Relaxed structures: Na2AuSn

One point defect at a time was put into Na2AuSn: Au-on-Na antisite (next to 4 Na and 4 Sn); Au vacancy; O interstitial. The perfect cell has 32 atoms. Its lattice was held, and the atoms relaxed.

A neutral Au-on-Na antisite (next to 4 Na and 4 Sn) in Na2AuSn (F-43m), 32-atom cell, relaxed in PBEsol (VASP):
{"group": "F-43m", "cell": {"a": 13.896}, "sites": [["Au", "4a", 0, 0, 0], ["Au", "4c", 0.25, 0.25, 0.25], ["Au", "4d", 0.25, 0.25, 0.75], ["Au", "24f", 0, 0, 0.2576], ["Na", "4b", 0, 0, 0.5], ["Na", "16e", 0.1251, 0.1251, 0.8749], ["Na", "16e", 0.1253, 0.1253, 0.3747], ["Na", "24g", 0.0059, 0.25, 0.25], ["Sn", "16e", 0.1139, 0.1139, 0.1139], ["Sn", "16e", 0.1266, 0.1266, 0.6266]]}

A neutral Au vacancy in Na2AuSn (F-43m), 32-atom cell, relaxed in PBEsol (VASP):
{"group": "F-43m", "cell": {"a": 13.896}, "sites": [["Au", "4c", 0.25, 0.25, 0.25], ["Au", "24f", 0, 0, 0.2495], ["Na", "4a", 0, 0, 0], ["Na", "4b", 0, 0, 0.5], ["Na", "16e", 0.125, 0.125, 0.375], ["Na", "16e", 0.1305, 0.1305, 0.8695], ["Na", "24g", 0.0027, 0.25, 0.25], ["Sn", "16e", 0.1204, 0.1204, 0.6204], ["Sn", "16e", 0.1238, 0.1238, 0.1238]]}

A neutral O interstitial in Na2AuSn (F-43m), 32-atom cell, relaxed in PBEsol (VASP):
33
Lattice="0 6.9482 6.9482 6.9482 0 6.9482 6.9482 6.9482 0" pbc="T T T"
Sn 6.975 6.949 0.112
O 3.915 3.066 1.368
Na 1.966 1.875 1.719
Na 5.102 5.014 1.723
Na 6.856 7.068 3.351
Na 3.519 3.456 3.52
Sn 3.53 6.96 3.513
Sn 6.963 10.391 3.51
Na 8.444 5.478 4.948
Au 5.201 5.227 5.208
Au 8.695 8.721 5.209
Na 5.259 1.714 5.262
Na 1.776 5.194 5.283
Na 5.154 8.769 5.317
Sn 10.106 3.819 6.611
Na 6.933 3.498 6.932
Sn 6.958 6.963 6.938
Na 10.425 6.99 6.933
Sn 3.494 3.48 6.964
Na 3.522 6.954 7.024
Na 6.963 10.4 7.028
Au 12.131 8.74 8.63
Na 5.29 5.202 8.717
Au 8.588 5.334 8.723
Na 8.72 8.633 8.716
Au 8.707 12.164 8.707
Au 5.553 8.367 8.879
Na 10.429 10.442 10.382
Sn 3.565 6.923 10.451
Sn 6.999 10.355 10.452
Na 7.063 6.86 10.634
Au 8.745 8.685 12.185
Au 12.188 12.127 12.185
